Computed properties of MgCu2HfSe4 (I-4)

MgCu2HfSe4 was built from MgCu2SnSe4 (I-4) by replacing Sn by Hf.

Method
r2SCAN: meta-GGA DFT (VASP), gave the structure
HSE06: hybrid DFT (VASP), at the r2SCAN geometry
PBEsol: plane-wave DFT (VASP), relaxed for itself
PET-OMAD-S: machine-learned potential, relaxed for itself

Computing times, on virtual CPUs of a shared Intel Xeon server
Method | k-points | One run
r2SCAN (VASP) | 8×8×8 | 5.8 min on 16 CPUs
PBEsol (VASP) | 8×8×8 | 4.6 min on 2 CPUs
HSE06 (VASP) | 5×5×5 | 37 min on 16 CPUs
PET-OMAD-S | n/a | under 1 s on 1 CPU
One run is the wall time to compute the 8-atom cell from scratch, at fixed geometry with those k-points, plus any analysis of its bands, orbitals and charges, which differs between methods.

Structure
The crystal is tetragonal (I-4). Its primitive cell in JSON:
{"lattice_angstrom": [[-2.8619, 2.8619, 5.8051], [2.8619, -2.8619, 5.8051], [2.8619, 2.8619, -5.8051]], "species": ["Mg", "Cu", "Cu", "Se", "Se", "Se", "Se", "Hf"], "fractional": [[0.5, 0.5, 0.0], [0.0, 0.0, 0.0], [0.25, 0.75, 0.5], [0.892, 0.3724, 0.0122], [0.6276, 0.6399, 0.5197], [0.3601, 0.8798, 0.9878], [0.1202, 0.108, 0.4803], [0.75, 0.25, 0.5]]}

Hf has 4 Se at 2.52 Å; Mg has 4 Se at 2.56 Å; Cu has 4 Se at 2.43 to 2.44 Å.

Stability
At 0 K, PET-OMAD-S finds no imaginary vibration in a supercell of 64 atoms.

Properties
Property | r2SCAN | HSE06 | PBEsol | PET-OMAD-S
Band gap (eV) | 1.68 | 2.56 | 1.39 | n/a
Formation energy (eV/atom) | −0.910 | n/a | −0.714 | −0.715
Volume per atom (Å³) | 23.77 | n/a | 23.31 | 23.29
Bulk modulus (GPa) | n/a | n/a | n/a | 62

In r2SCAN the gap is indirect; the valence edge is mainly Cu d and Se p; the conduction edge is mainly Hf d.